Relaxed structures: AlBP2

In AlBP2, one B atom in 9 (site 3 of 3) was replaced by Si or Ge. All runs used one cell of 36 atoms, in which the atoms and the lattice relaxed.

Si substituting for B (site 3 of 3) in AlBP2 (P3m1), 1 in 9, spin-polarized, relaxed in r2SCAN (VASP):
{"group": "P31m", "cell": {"a": 6.144, "c": 17.957}, "sites": [["Al", "1a", 0, 0, 0.5084], ["Al", "2b", "1/3", "2/3", 0.5135], ["Al", "3c", 0, 0.6577, 0.9887], ["Al", "3c", 0, 0.6582, 0.3277], ["B", "1a", 0, 0, 0.8232], ["B", "2b", "1/3", "2/3", 0.1573], ["B", "2b", "1/3", "2/3", 0.822], ["B", "3c", 0, 0.6684, 0.6765], ["P", "1a", 0, 0, 0.0366], ["P", "1a", 0, 0, 0.376], ["P", "1a", 0, 0, 0.7121], ["P", "2b", "1/3", "2/3", 0.0468], ["P", "2b", "1/3", "2/3", 0.3838], ["P", "2b", "1/3", "2/3", 0.7112], ["P", "3c", 0, 0.6263, 0.1955], ["P", "3c", 0, 0.6643, 0.8569], ["P", "3c", 0, 0.6699, 0.5658], ["Si", "1a", 0, 0, 0.1612]]}

Si substituting for B (site 3 of 3) in AlBP2 (P3m1), 1 in 9, spin-polarized, relaxed in PBEsol (VASP):
{"group": "P31m", "cell": {"a": 6.112, "c": 17.971}, "sites": [["Al", "1a", 0, 0, 0.5077], ["Al", "2b", "1/3", "2/3", 0.5143], ["Al", "3c", 0, 0.6568, 0.3269], ["Al", "3c", 0, 0.6569, 0.9877], ["B", "1a", 0, 0, 0.8233], ["B", "2b", "1/3", "2/3", 0.157], ["B", "2b", "1/3", "2/3", 0.8219], ["B", "3c", 0, 0.6687, 0.6775], ["P", "1a", 0, 0, 0.0366], ["P", "1a", 0, 0, 0.3754], ["P", "1a", 0, 0, 0.7124], ["P", "2b", "1/3", "2/3", 0.0472], ["P", "2b", "1/3", "2/3", 0.3848], ["P", "2b", "1/3", "2/3", 0.7112], ["P", "3c", 0, 0.6242, 0.1948], ["P", "3c", 0, 0.6643, 0.8559], ["P", "3c", 0, 0.6712, 0.5673], ["Si", "1a", 0, 0, 0.1613]]}

Ge substituting for B (site 3 of 3) in AlBP2 (P3m1), 1 in 9, spin-polarized, relaxed in r2SCAN (VASP):
{"group": "P31m", "cell": {"a": 6.161, "c": 17.988}, "sites": [["Al", "1a", 0, 0, 0.5062], ["Al", "2b", "1/3", "2/3", 0.5139], ["Al", "3c", 0, 0.6539, 0.3278], ["Al", "3c", 0, 0.6576, 0.9892], ["B", "1a", 0, 0, 0.823], ["B", "2b", "1/3", "2/3", 0.1576], ["B", "2b", "1/3", "2/3", 0.8215], ["B", "3c", 0, 0.6693, 0.6756], ["Ge", "1a", 0, 0, 0.1646], ["P", "1a", 0, 0, 0.0343], ["P", "1a", 0, 0, 0.3734], ["P", "1a", 0, 0, 0.712], ["P", "2b", "1/3", "2/3", 0.0468], ["P", "2b", "1/3", "2/3", 0.385], ["P", "2b", "1/3", "2/3", 0.7107], ["P", "3c", 0, 0.6073, 0.1968], ["P", "3c", 0, 0.6633, 0.8571], ["P", "3c", 0, 0.6714, 0.5653]]}

Ge substituting for B (site 3 of 3) in AlBP2 (P3m1), 1 in 9, spin-polarized, relaxed in PBEsol (VASP):
{"group": "P31m", "cell": {"a": 6.128, "c": 18.0}, "sites": [["Al", "1a", 0, 0, 0.5051], ["Al", "2b", "1/3", "2/3", 0.5148], ["Al", "3c", 0, 0.6521, 0.327], ["Al", "3c", 0, 0.6572, 0.9883], ["B", "1a", 0, 0, 0.8231], ["B", "2b", "1/3", "2/3", 0.157], ["B", "2b", "1/3", "2/3", 0.8213], ["B", "3c", 0, 0.6696, 0.6766], ["Ge", "1a", 0, 0, 0.1652], ["P", "1a", 0, 0, 0.0348], ["P", "1a", 0, 0, 0.3724], ["P", "1a", 0, 0, 0.7123], ["P", "2b", "1/3", "2/3", 0.0472], ["P", "2b", "1/3", "2/3", 0.3862], ["P", "2b", "1/3", "2/3", 0.7107], ["P", "3c", 0, 0.6052, 0.1961], ["P", "3c", 0, 0.6634, 0.8561], ["P", "3c", 0, 0.6731, 0.5667]]}
